Computed properties of CsCaSbCl6 (P312)

The starting structure is a calculated one from the Alexandria database (agm005100149).

The geometry is from HSE06 (our DFT code, 420 eV cutoff) under symmetry constraints. Single-point runs followed with r2SCAN+SOC (our DFT code). Values from r2SCAN (our DFT code) and the machine-learned potential MACE-MPA-0 follow a separate relaxation.

Computing times, on virtual CPUs of a shared AMD EPYC server
Method | k-points | One run
HSE06 (our DFT code) | 4×4×3 | 96 s on 2 CPUs
HSE06 (VASP) | 2×2×2 | not given
r2SCAN (our DFT code) | 4×4×3 | 51 s on 1 CPU
r2SCAN+SOC (our DFT code) | 4×4×3 | 71 s on 2 CPUs
HSE12 (our DFT code) | 2×2×2 | 39 s on 1 CPU
MACE-MPA-0 | n/a | under 1 s on 1 CPU
One run is the wall time to compute the 9-atom cell from scratch, at fixed geometry with those k-points, plus any analysis of its bands, orbitals and charges, which differs between methods. Semilocal runs correct the energies, forces and stresses of HSE06 (VASP) for a coarse k-mesh, and a single run's time leaves them out.

{"space_group": "P312 (No. 149)", "abc_angstrom": [7.118, 7.118, 7.679], "angles": [90, 90, 120], "sites": [["Cl", "6l", 0.6285, 0.009, 0.3011], ["Ca", "1d", 0.3333, 0.6667, 0.5], ["Sb", "1f", 0.6667, 0.3333, 0.5], ["Cs", "1a", 0, 0, 0]]}

Cs has 6 Cl at 3.54 Å; Ca has 6 Cl at 2.75 Å; Sb has 6 Cl at 2.67 Å.

Property | Method and value
Band gap (eV) | HSE06 gives 4.43, r2SCAN gives 3.88, r2SCAN+SOC gives 3.58
Formation energy (eV/atom) | HSE06 gives −1.762, r2SCAN gives −1.890, MACE-MPA-0 gives −1.806
Volume per atom (Å³) | HSE06 gives 37.44, r2SCAN gives 36.91, MACE-MPA-0 gives 39.50
Bulk modulus (GPa) | MACE-MPA-0 gives 9
Harmonic-mean electron mass (m_e) | r2SCAN gives 1.367, r2SCAN+SOC gives 1.740
Shear modulus (GPa) | MACE-MPA-0 gives 4
Debye temperature from elasticity (K) | MACE-MPA-0 gives 133
Highest TO phonon at Γ (cm⁻¹) | MACE-MPA-0 gives 257

In HSE06 the gap is nearly direct.

At 0 K, PBEsol in our DFT code finds no imaginary vibration at the zone centre.